Relaxed structures: TiSnS2Se2

One point defect at a time was put into TiSnS2Se2: Sn-on-Ti antisite; Se vacancy (site 1 of 2). The perfect cell has 24 atoms. Its lattice was held, and the atoms relaxed.

A neutral Sn-on-Ti antisite in TiSnS2Se2 (P3m1), 24-atom cell, relaxed in PBE+D3(BJ) (VASP):
{"group": "P3m1", "cell": {"a": 7.176, "c": 11.844}, "sites": [["S", "1a", 0, 0, 0.7488], ["S", "1b", "1/3", "2/3", 0.0041], ["S", "3d", 0.0014, 0.5007, 0.7493], ["S", "3d", 0.3341, 0.167, 0.0032], ["Se", "1b", "1/3", "2/3", 0.4989], ["Se", "1c", "2/3", "1/3", 0.2428], ["Se", "3d", 0.1708, 0.3416, 0.2425], ["Se", "3d", 0.36, 0.18, 0.5074], ["Sn", "1a", 0, 0, 0.3867], ["Sn", "1c", "2/3", "1/3", 0.8754], ["Sn", "3d", 0.1665, 0.333, 0.8763], ["Ti", "3d", 0.0025, 0.5012, 0.369]]}

A neutral Se vacancy (site 1 of 2) in TiSnS2Se2 (P3m1), 24-atom cell, relaxed in PBE+D3(BJ) (VASP):
{"group": "P3m1", "cell": {"a": 7.176, "c": 11.844}, "sites": [["S", "1b", "1/3", "2/3", 0.7479], ["S", "1c", "2/3", "1/3", 0.0029], ["S", "3d", 0.1666, 0.3331, 0.0035], ["S", "3d", 0.3323, 0.1661, 0.7485], ["Se", "1c", "2/3", "1/3", 0.5204], ["Se", "3d", 0.162, 0.3239, 0.4923], ["Se", "3d", 0.5025, 0.0051, 0.2449], ["Sn", "1a", 0, 0, 0.8761], ["Sn", "3d", 0.5, 0, 0.8756], ["Ti", "1b", "1/3", "2/3", 0.3698], ["Ti", "3d", 0.3695, 0.1847, 0.381]]}
